CaWS4 (I41/a)

This crystal was derived from CaWO4 (C2/c) by replacing O by S.

Method
VASP relaxed the cell in r2SCAN, with PBE PAW potentials (S, Ca_sv, W_sv), a 520 eV cutoff, Gaussian smearing of 0.02 eV. That geometry also served for G0W0@r2SCAN (VASP). A copy was also relaxed with PBEsol (VASP).

Computing times, on virtual CPUs of a shared AMD EPYC server
Method | k-points | One run
r2SCAN (VASP) | 5×5×5 | not given
PBEsol (VASP) | 5×5×5 | not given
mBJ (VASP) | 5×5×5 | not given
LMBJ (VASP) | 5×5×5 | not given
HSE06 (Quantum ESPRESSO) | 3×3×3 | 42 min on 16 CPUs
G0W0@r2SCAN (VASP) | 3×3×3 | not given
One run is the wall time to compute the 12-atom cell from scratch, at fixed geometry with those k-points, plus any analysis of its bands, orbitals and charges, which differs between methods.

The G0W0@r2SCAN k-mesh misses a band edge, which was reached by a step of 0.12 eV along the r2SCAN bands. Spin-orbit coupling is left out of the properties listed below, though the crystal holds W. The formation energy's elemental references include the S8 molecule. Optical values are for the mean permittivity over polarisations, from direct transitions, broadened by 0.1 eV or more, and lack excitons, local fields and phonons. They have a k-mesh of their own (8×8×8), which can leave them a few per cent off. For G0W0@r2SCAN they come from the transitions of r2SCAN, all moved by the difference between the direct gaps, which can jump by a few tenths of an eV where that gap changes its k-point or its bands. The onset of absorption is not the band gap. In tests on known crystals, it was typically 23% too low in PBEsol and 8% too low in r2SCAN. In tests on transparent crystals, the index at 589 nm was typically 11% too high in PBEsol and 6% too high in r2SCAN.

Structure
The crystal is tetragonal (I41/a). Its primitive cell in fractional coordinates:
a, b, c = 8.746, 8.746, 8.746 Å; α, β, γ = 138.27°, 138.27°, 60.5°
S 0.3068 0.6577 0.3737
S 0.784 0.9331 0.1263
S 0.6932 0.3423 0.6263
S 0.216 0.0669 0.8737
S 0.6577 0.784 0.351
S 0.9331 0.3068 0.149
S 0.3423 0.216 0.649
S 0.0669 0.6932 0.851
Ca 0.375 0.625 0.75
Ca 0.625 0.375 0.25
W 0.875 0.125 0.75
W 0.125 0.875 0.25

Properties
Property | r2SCAN | G0W0@r2SCAN | PBEsol
Band gap (eV) | 1.16 | 2.07 | 0.80
Formation energy (eV/atom) | −1.074 | n/a | −0.885
Volume per atom (Å³) | 24.45 | n/a | 23.36
Onset of strong absorption (10 per μm), in eV | 2.01 | 2.84 | 1.71
Reflectance at 589 nm (%) | 33.4 | 23.4 | 37.3

In r2SCAN the gap is indirect; the valence edge is mainly S p; the conduction edge is mainly W d.

Stability
At 0 K, the machine-learned potential PET-MAD-S 1.6 finds no imaginary vibration at the zone centre.